Relaxed structures: MgZnSeTe

In MgZnSeTe, every Mg atom was replaced by Be, Ca or Cd. Each began in the structure of MgZnSeTe, and the atoms and the lattice relaxed within its symmetry.

MgZnSeTe (R3m), relaxed in vdW-DF-cx (SIESTA):
{"group": "R3m", "cell": {"a": 4.286, "c": 20.84}, "sites": [["Mg", "3a", 0, 0, 0.7564], ["Se", "3a", 0, 0, 0.1269], ["Te", "3a", 0, 0, 0.6217], ["Zn", "3a", 0, 0, 0.245]]}

BeZnSeTe (R3m), relaxed in PBEsol (VASP):
{"group": "R3m", "cell": {"a": 3.974, "c": 19.662}, "sites": [["Be", "3a", 0, 0, 0.7552], ["Se", "3a", 0, 0, 0.1197], ["Te", "3a", 0, 0, 0.6321], ["Zn", "3a", 0, 0, 0.243]]}

CaZnSeTe (R3m), relaxed in PBEsol (VASP):
{"group": "R3m", "cell": {"a": 4.423, "c": 22.27}, "sites": [["Ca", "3a", 0, 0, 0.2454], ["Se", "3a", 0, 0, 0.8653], ["Te", "3a", 0, 0, 0.3841], ["Zn", "3a", 0, 0, 0.7552]]}

CaZnSeTe (R3m), relaxed in vdW-DF-cx (SIESTA):
{"group": "R3m", "cell": {"a": 4.437, "c": 22.159}, "sites": [["Ca", "3a", 0, 0, 0.2453], ["Se", "3a", 0, 0, 0.8663], ["Te", "3a", 0, 0, 0.3835], ["Zn", "3a", 0, 0, 0.7549]]}

CdZnSeTe (R3m), held on the lattice of MgZnSeTe, relaxed in PBEsol (VASP):
{"group": "R3m", "cell": {"a": 4.26, "c": 20.806}, "sites": [["Cd", "3a", 0, 0, 0.2463], ["Se", "3a", 0, 0, 0.8702], ["Te", "3a", 0, 0, 0.3796], ["Zn", "3a", 0, 0, 0.754]]}
